Relaxed structures: Sn2Si6C7Ge

In Sn2Si6C7Ge, one C atom in 14 (site 2 of 7) was replaced by B, N or As. All runs used one cell of 32 atoms, in which the atoms and the lattice relaxed.

Sn2Si6C7Ge (Cm), relaxed in r2SCAN:
{"group": "Cm", "cell": {"a": 22.428, "b": 3.276, "c": 5.748, "beta": 104.39}, "sites": [["C", "2a", 0.0097, 0, 0.0045], ["C", "2a", 0.1297, 0.5, 0.9589], ["C", "2a", 0.2466, 0, 0.2651], ["C", "2a", 0.25, 0.5, 0.7258], ["C", "2a", 0.3674, 0.5, 0.5061], ["C", "2a", 0.3818, 0, 0.0726], ["C", "2a", 0.4915, 0, 0.5068], ["Ge", "2a", 0.1206, 0, 0.4552], ["Si", "2a", 0.0172, 0, 0.3627], ["Si", "2a", 0.0366, 0.5, 0.869], ["Si", "2a", 0.1592, 0, 0.1316], ["Si", "2a", 0.1651, 0.5, 0.6963], ["Si", "2a", 0.2773, 0.5, 0.441], ["Si", "2a", 0.4021, 0, 0.4052], ["Sn", "2a", 0.2845, 0, 0.9534], ["Sn", "2a", 0.4103, 0.5, 0.8938]]}

Sn2Si6C7Ge (Cm), relaxed in PBEsol:
{"group": "Cm", "cell": {"a": 22.415, "b": 3.255, "c": 5.751, "beta": 104.49}, "sites": [["C", "2a", 0.01, 0, 0.0056], ["C", "2a", 0.1293, 0.5, 0.9572], ["C", "2a", 0.2465, 0, 0.2647], ["C", "2a", 0.2503, 0.5, 0.7259], ["C", "2a", 0.3671, 0.5, 0.5061], ["C", "2a", 0.3823, 0, 0.0738], ["C", "2a", 0.4915, 0, 0.5102], ["Ge", "2a", 0.1197, 0, 0.4512], ["Si", "2a", 0.0159, 0, 0.3627], ["Si", "2a", 0.0365, 0.5, 0.8682], ["Si", "2a", 0.1591, 0, 0.1286], ["Si", "2a", 0.1658, 0.5, 0.6984], ["Si", "2a", 0.2773, 0.5, 0.4407], ["Si", "2a", 0.4022, 0, 0.4068], ["Sn", "2a", 0.2851, 0, 0.9553], ["Sn", "2a", 0.4106, 0.5, 0.8927]]}

Sn2Si6C7Ge (Cm), relaxed in HSE06:
{"group": "Cm", "cell": {"a": 22.366, "b": 3.276, "c": 5.728, "beta": 104.43}, "sites": [["C", "2a", 0.0087, 0.5, 0.4928], ["C", "2a", 0.1183, 0.5, 0.9287], ["C", "2a", 0.1327, 0, 0.4938], ["C", "2a", 0.2497, 0, 0.2728], ["C", "2a", 0.2534, 0.5, 0.7355], ["C", "2a", 0.3706, 0, 0.041], ["C", "2a", 0.4906, 0.5, 0.9952], ["Ge", "2a", 0.3793, 0.5, 0.5436], ["Si", "2a", 0.0981, 0.5, 0.5952], ["Si", "2a", 0.2229, 0, 0.5592], ["Si", "2a", 0.3349, 0, 0.3038], ["Si", "2a", 0.3411, 0.5, 0.8691], ["Si", "2a", 0.4634, 0, 0.1306], ["Si", "2a", 0.483, 0.5, 0.6372], ["Sn", "2a", 0.0899, 0, 0.1066], ["Sn", "2a", 0.2156, 0.5, 0.0469]]}

B substituting for C (site 2 of 7) in Sn2Si6C7Ge (Cm), 1 in 14, relaxed in PBEsol:
32
Lattice="0.0034 -6.469 -0.0008 1.4996 -3.236 -5.6092 9.8047 -1.6217 5.5679" pbc="T T T"
Si 2.014 -8.086 -4.492
Si 2.011 -4.853 -4.462
C 3.946 -8.088 -3.998
C 3.978 -4.856 -3.915
Sn 7.039 -9.696 -2.195
Si 4.313 -8.089 -2.175
Sn 7.036 -6.484 -2.196
Si 4.328 -4.855 -2.071
Si 0.839 -6.467 -1.84
Si 0.842 -3.238 -1.832
B 5.99 -8.09 -1.281
C 5.988 -4.856 -1.278
Ge 3.008 -6.496 -1.195
Ge 3.01 -3.213 -1.192
Sn 9.351 -8.088 -0.444
Sn 9.374 -4.859 -0.435
C 0.187 -6.474 0.08
C 0.171 -3.227 0.078
Si 6.101 -8.088 0.647
Si 6.092 -4.855 0.619
Si 3.346 -6.479 1.045
Si 3.348 -3.227 1.047
C 7.977 -8.092 1.273
C 5.238 -6.472 1.278
C 7.961 -4.854 1.251
C 5.24 -3.237 1.278
Si 8.496 -6.478 2.202
Si 8.5 -3.234 2.205
C 10.398 -6.47 2.63
C 10.405 -3.244 2.629
C 7.631 -6.484 3.837
C 7.626 -3.226 3.834

N substituting for C (site 2 of 7) in Sn2Si6C7Ge (Cm), 1 in 14, relaxed in r2SCAN:
32
Lattice="0.0024 -6.5298 0.0011 1.5024 -3.2645 -5.5638 9.7429 -1.637 5.5018" pbc="T T T"
Si 2.02 -8.163 -4.423
Si 2.017 -4.895 -4.432
C 3.988 -8.163 -3.874
C 3.966 -4.899 -3.912
Sn 6.992 -9.793 -2.205
Sn 6.991 -6.535 -2.206
Si 4.265 -4.902 -2.066
Si 4.256 -8.161 -2.015
Si 0.876 -6.528 -1.835
Si 0.887 -3.265 -1.838
C 5.974 -4.9 -1.3
N 5.911 -8.164 -1.215
Ge 3.033 -6.519 -1.198
Ge 3.041 -3.28 -1.199
Sn 9.354 -8.165 -0.451
Sn 9.339 -4.901 -0.457
C 0.205 -6.528 0.082
C 0.217 -3.266 0.08
Si 6.048 -8.165 0.631
Si 6.072 -4.899 0.586
Si 3.289 -6.527 1.02
Si 3.289 -3.271 1.021
C 7.902 -8.166 1.209
C 5.197 -6.531 1.217
C 7.917 -4.9 1.22
C 5.197 -3.269 1.216
Si 8.439 -6.533 2.161
Si 8.438 -3.268 2.161
C 10.335 -6.535 2.578
C 10.336 -3.268 2.581
C 7.55 -6.529 3.792
C 7.548 -3.273 3.791
